LaZn3Al (I4mm)

The starting structure is a calculated one from the Alexandria database (agm005808325).

How was it computed?
Our DFT code relaxed the cell in r2SCAN, with our DFT code's soft PAW datasets, plane waves to 500 eV, Gaussian smearing of 0.1 eV. A copy was also relaxed with the hybrid HSE06 (our DFT code).

Computing times, on virtual CPUs of a shared AMD EPYC server
Method | k-points | One run
r2SCAN (our DFT code) | 9×9×9 | 45 s on 1 CPU
SCAN+rVV10 (VASP) | 9×9×9 | not given
r2SCAN+rVV10 (VASP) | 9×9×9 | not given
HSE06 (our DFT code) | 7×7×7 | 45 s on 4 CPUs
HISS+SOC (our DFT code) | 7×7×7 | 2.3 min on 12 CPUs
One run is the wall time to compute the 5-atom cell from scratch, at fixed geometry with those k-points, plus any analysis of its bands, orbitals and charges, which differs between methods.

The plasma energy is the unscreened one, from the bands' slopes on the Fermi surface, which was sampled on a fine grid of its own, and not on the k-mesh. It is not the plasmon's energy, which is shifted by transitions between bands. Among metals that have been measured, Drude fits to optical data mostly come within 10% of such values for simple and noble metals. They are up to about 40% lower for transition metals and their compounds, and lower still for strongly correlated ones. The mean over directions is a root mean square. The resistivity is only the part that phonons cause in a perfect, ordered crystal, by the Boltzmann equation with harmonic phonons and no thermal expansion. In tests, half of 74 compounds measured 1.1 to 2 times r2SCAN's value, or 1.2 to 2.1 times PBEsol's, in part from their defects. A quarter measured more, carbides often several times as much, and a few about a third less than was computed. The mean over directions is the inverse of the mean conductivity, and is near a polycrystal's value. HSE06 tends to make a metal's bands too wide and its moments too large, so a GGA is often nearer to measurement.

What does the calculation predict?
Formation energy (eV/atom): r2SCAN gives −0.420, HSE06 gives −0.413
Volume per atom (Å³): r2SCAN gives 19.73, HSE06 gives 20.21
Resistivity from phonons at 300 K (mean over directions), in μΩ cm: r2SCAN gives 18.5
Drude plasma energy (mean over directions), in eV: r2SCAN gives 5.30

It has no band gap in r2SCAN, and the states at the Fermi level are mainly La d and Zn p. It has none in HSE06 or HISS+SOC either.

What is known of its stability?
At 0 K, r2SCAN finds no imaginary vibration in a supercell of 135 atoms.

Where are the atoms?
The crystal is tetragonal, I4mm (No. 107), with a = 4.344 Å, c = 10.454 Å. Its sites are Al 2a (0, 0, 0.3818); Zn 2a (0, 0, 0.6228), 4b (0, 1/2, 0.2501); La 2a (0, 0, 0.0013).